Orthorhombic Ti2ZnGe3 from first principles

The starting structure is a calculated one, made by putting other elements into a structure from the Materials Project or the Crystallography Open Database and relaxing it with the learned potential PET-OMat.

We optimised the atoms and lattice with plane-wave r2SCAN in our DFT code, keeping the symmetry. For comparison we relaxed it with the hybrid HSE06 (our DFT code), PBEsol (our DFT code) and the machine-learned potential PET-OMAD-S.

Computing times, on virtual CPUs of a shared AMD EPYC server
Method | k-points | One run
r2SCAN (our DFT code) | 11×11×11 | 1.9 min on 1 CPU
PBEsol (our DFT code) | 11×11×11 | 80 s on 1 CPU
TASK (VASP) | 11×11×11 | not given
r2SCAN+SOC (our DFT code) | 11×11×11 | 2.3 min on 2 CPUs
HSE12s (our DFT code) | 9×9×9 | 61 s on 8 CPUs
HSE06 (our DFT code) | 9×9×9 | 61 s on 8 CPUs
PET-OMAD-S | n/a | under 1 s on 1 CPU
One run is the wall time to compute the 6-atom cell from scratch, at fixed geometry with those k-points, plus any analysis of its bands, orbitals and charges, which differs between methods.

HSE06 tends to make a metal's bands too wide and its moments too large, so a GGA is often nearer to measurement. The density of states is a broadened average over interpolated bands, and can be 20% or more from the value at the Fermi level itself. The k-mesh alone can make changes of about 3% in the density of states, so its trend here is hardly resolved.

Formation energy (eV/atom): r2SCAN gives −0.401, HSE06 gives −0.412, PBEsol gives −0.477, PET-OMAD-S gives −0.472
Volume per atom (Å³): r2SCAN gives 15.68, HSE06 gives 15.59, PBEsol gives 15.34, PET-OMAD-S gives 15.33
Bulk modulus (GPa): HSE06 gives 122, PBEsol gives 122, PET-OMAD-S gives 115
Density of states at E_F (states/eV per atom): r2SCAN gives 0.47, HSE06 gives 0.38, PBEsol gives 0.50
Shear modulus (GPa): HSE06 gives 79, PBEsol gives 79, PET-OMAD-S gives 75
Debye temperature from elasticity (K): HSE06 gives 453, PBEsol gives 452, PET-OMAD-S gives 439

It has no band gap in r2SCAN, and the states at the Fermi level are mainly Ti d. It has none in HSE12s or HSE06 either.

At 0 K, r2SCAN finds no imaginary vibration at the zone centre.

The crystal is orthorhombic (Amm2). Its primitive cell in POSCAR format:
Ti2ZnGe3
1.0
3.6714 0 0
0 0 -3.668
-1.8357 6.9846 0
Ti Zn Ge
2 1 3
Direct
0 0 0.9999
0.809 0.5 0.6179
0.6562 0 0.3125
0.3342 0 0.6685
0.4715 0.5 0.9431
0.1503 0.5 0.3007